Relaxed structures: Ba4Bi3

Biaxial strain was applied to Ba4Bi3 in the (111) plane. Positive strain is tensile. The atoms and the rest of the lattice relaxed, so that the only stress is the imposed one.

Ba4Bi3 (I-43d), -1.5% biaxial strain in the (111) plane, relaxed in r2SCAN (VASP):
{"group": "R3c", "cell": {"a": 14.861, "c": 9.377}, "sites": [["Ba", "6a", 0, 0, 0.3554], ["Ba", "18b", 0.1166, 0.3811, 0.8815], ["Bi", "18b", 0.0422, 0.2085, 0.5833]]}

Ba4Bi3 (I-43d), -1.5% biaxial strain in the (111) plane, relaxed in PBEsol (VASP):
{"group": "R3c", "cell": {"a": 14.604, "c": 9.214}, "sites": [["Ba", "6a", 0, 0, 0.3533], ["Ba", "18b", 0.116, 0.3817, 0.8823], ["Bi", "18b", 0.042, 0.2083, 0.5832]]}

Ba4Bi3 (I-43d), -0.75% biaxial strain in the (111) plane, relaxed in r2SCAN (VASP):
{"group": "R3c", "cell": {"a": 14.975, "c": 9.308}, "sites": [["Ba", "6a", 0, 0, 0.3551], ["Ba", "18b", 0.1174, 0.3815, 0.8817], ["Bi", "18b", 0.0419, 0.2084, 0.5833]]}

Ba4Bi3 (I-43d), -0.75% biaxial strain in the (111) plane, relaxed in PBEsol (VASP):
{"group": "R3c", "cell": {"a": 14.716, "c": 9.145}, "sites": [["Ba", "6a", 0, 0, 0.353], ["Ba", "18b", 0.1168, 0.382, 0.8824], ["Bi", "18b", 0.0418, 0.2083, 0.5833]]}

Ba4Bi3 (I-43d), +0.75% biaxial strain in the (111) plane, relaxed in r2SCAN (VASP):
{"group": "R3c", "cell": {"a": 15.201, "c": 9.173}, "sites": [["Ba", "6a", 0, 0, 0.3545], ["Ba", "18b", 0.1192, 0.3821, 0.8818], ["Bi", "18b", 0.0415, 0.2082, 0.5834]]}

Ba4Bi3 (I-43d), +0.75% biaxial strain in the (111) plane, relaxed in PBEsol (VASP):
{"group": "R3c", "cell": {"a": 14.938, "c": 9.011}, "sites": [["Ba", "6a", 0, 0, 0.3526], ["Ba", "18b", 0.1185, 0.3828, 0.3823], ["Bi", "18b", 0.0416, 0.2083, 0.0835]]}

Ba4Bi3 (I-43d), +1.5% biaxial strain in the (111) plane, relaxed in r2SCAN (VASP):
{"group": "R3c", "cell": {"a": 15.314, "c": 9.108}, "sites": [["Ba", "6a", 0, 0, 0.3544], ["Ba", "18b", 0.1201, 0.3824, 0.3817], ["Bi", "18b", 0.0414, 0.2081, 0.0835]]}

Ba4Bi3 (I-43d), +1.5% biaxial strain in the (111) plane, relaxed in PBEsol (VASP):
{"group": "R3c", "cell": {"a": 15.049, "c": 8.945}, "sites": [["Ba", "6a", 0, 0, 0.3526], ["Ba", "18b", 0.1195, 0.3832, 0.3822], ["Bi", "18b", 0.0415, 0.2082, 0.0837]]}

Ba4Bi3 (I-43d), +1.5% biaxial strain in the (111) plane, other dimensions held, relaxed in r2SCAN (VASP):
{"group": "R3c", "cell": {"a": 15.314, "c": 9.239}, "sites": [["Ba", "6a", 0, 0, 0.3559], ["Ba", "18b", 0.1197, 0.3815, 0.3813], ["Bi", "18b", 0.0415, 0.2082, 0.0834]]}

Ba4Bi3 (I-43d), +1.5% biaxial strain in the (111) plane, other dimensions held, relaxed in PBEsol (VASP):
{"group": "R3c", "cell": {"a": 15.049, "c": 9.08}, "sites": [["Ba", "6a", 0, 0, 0.354], ["Ba", "18b", 0.119, 0.3823, 0.3819], ["Bi", "18b", 0.0415, 0.2083, 0.0834]]}
